Fe4SiO7 (P3)

The starting structure is that of Mn4SiO7 (P63), with Mn replaced by Fe.

Method
VASP relaxed the atoms and the lattice in PBE+U, with PBE PAW potentials (O, Si, Fe_pv), a 520 eV cutoff, Gaussian smearing of 0.05 eV, U = 5.3 eV on Fe d and 3×3×5 k-points along the computed cell's own vectors. r2SCAN was run once at that geometry, with no U, from the same starting spins. The spins are collinear and spin–orbit coupling is left out, so no moment has an orbital part. An atom's moment is the part within a sphere round it, so the atoms' moments needn't add up to the cell's. In a test, such moments on V to Ni lay typically 0.2 to 0.4 μB from measured ordered moments. In a test, a search of spin orders like the one below ended with antiparallel spins for three in four known antiferromagnets, and with parallel ones for seven in eight ferromagnets.

Computing times, on virtual CPUs of a shared Intel Xeon server
Method | k-points | Work | Runs | Total CPU time
PBE+U (VASP) | 3×3×5 | 1 cell of 24 atoms, relaxed | 17 | 16 h
r2SCAN (VASP) | 3×3×5 | 1 cell of 24 atoms, fixed geometry | 1 | 69 min
A total includes any relaxation, mostly from another method's geometry, and further runs for band edges, spin states, other properties or references, whose cells and meshes can differ.

A machine-learned potential finds that the relaxed structure, once disturbed, distorts and gains about 16 meV per atom or more. The PBE+U formation energy is against the pure elements, each relaxed by the same method but with no U on Fe. It includes the fitted corrections of Wang et al. (2021) that the Materials Project uses: −0.687 eV for each O and −2.256 eV for each Fe. In a test on known compounds, such values lay typically 0.05 eV per atom from measured enthalpies, and over 0.18 in one case of ten. It doesn't show whether the crystal is stable against other compounds.

Results
Property | Method and value
Net spin moment of the 24-atom cell | PBE+U gives 2.00 μB, r2SCAN gives 1.98 μB
Formation energy | PBE+U gives −1.968 eV/atom
Volume | PBE+U gives 11.01 Å³ per atom

In PBE+U the state given has antiparallel spins that don't cancel, and a gap at the computed k-points. Its spins started with sizes of 5 μB on Fe. The crystal was first relaxed from a start with parallel spins, and two other patterns of signs were then tried at that geometry. The lower lay 41 meV per atom of Fe below the first state, so it was relaxed in its turn and is the one given. The first had parallel spins, with a net moment of 36.00 μB for this cell. An order that wasn't tried may lie lower. The relaxation kept the symmetry of the atoms and their starting spins. Any distortions of under 0.02 Å were then averaged out. The crystal started in the space group P63 and ended in P3. That change may belong to this one state at 0 K, and need not be seen in a sample.

Structure
The crystal is trigonal (P3). Its 24-atom cell in JSON:
{"lattice_angstrom": [[7.9219, 0.0, 0.0], [-3.9609, 6.8605, 0.0], [0.0, 0.0, 4.8602]], "species": ["O", "O", "O", "O", "O", "O", "O", "O", "O", "O", "O", "O", "O", "O", "Si", "Si", "Fe", "Fe", "Fe", "Fe", "Fe", "Fe", "Fe", "Fe"], "fractional": [[0.6667, 0.3333, 0.2175], [0.3333, 0.6667, 0.7341], [0.1626, 0.9237, 0.7398], [0.9508, 0.7656, 0.23], [0.2344, 0.1852, 0.23], [0.7611, 0.8374, 0.7398], [0.0763, 0.2389, 0.7398], [0.8148, 0.0492, 0.23], [0.376, 0.8713, 0.2287], [0.8795, 0.4911, 0.6935], [0.5089, 0.3883, 0.6935], [0.4953, 0.624, 0.2287], [0.6117, 0.1205, 0.6935], [0.1287, 0.5047, 0.2287], [0.3333, 0.6667, 0.0718], [0.6667, 0.3333, 0.5515], [0.0, 0.0, 0.4801], [0.7087, 0.5929, 0.9979], [0.4071, 0.1158, 0.9979], [0.8842, 0.2913, 0.9979], [0.0, 0.0, 0.9792], [0.1071, 0.7114, 0.4935], [0.6043, 0.8929, 0.4935], [0.2886, 0.3957, 0.4935]]}

Spin moments in μB, in the same order of atoms:
PBE+U: −0.05 0.10 0.08 0.06 0.06 0.08 0.08 0.06 0.08 0.04 0.04 0.08 0.04 0.08 0.00 0.00 3.66 −3.71 −3.71 −3.71 −4.17 4.24 4.24 4.24
r2SCAN: −0.09 0.11 0.13 0.09 0.09 0.13 0.13 0.09 0.07 0.02 0.02 0.07 0.02 0.07 0.00 0.00 3.71 −3.67 −3.67 −3.67 −3.68 3.97 3.97 3.97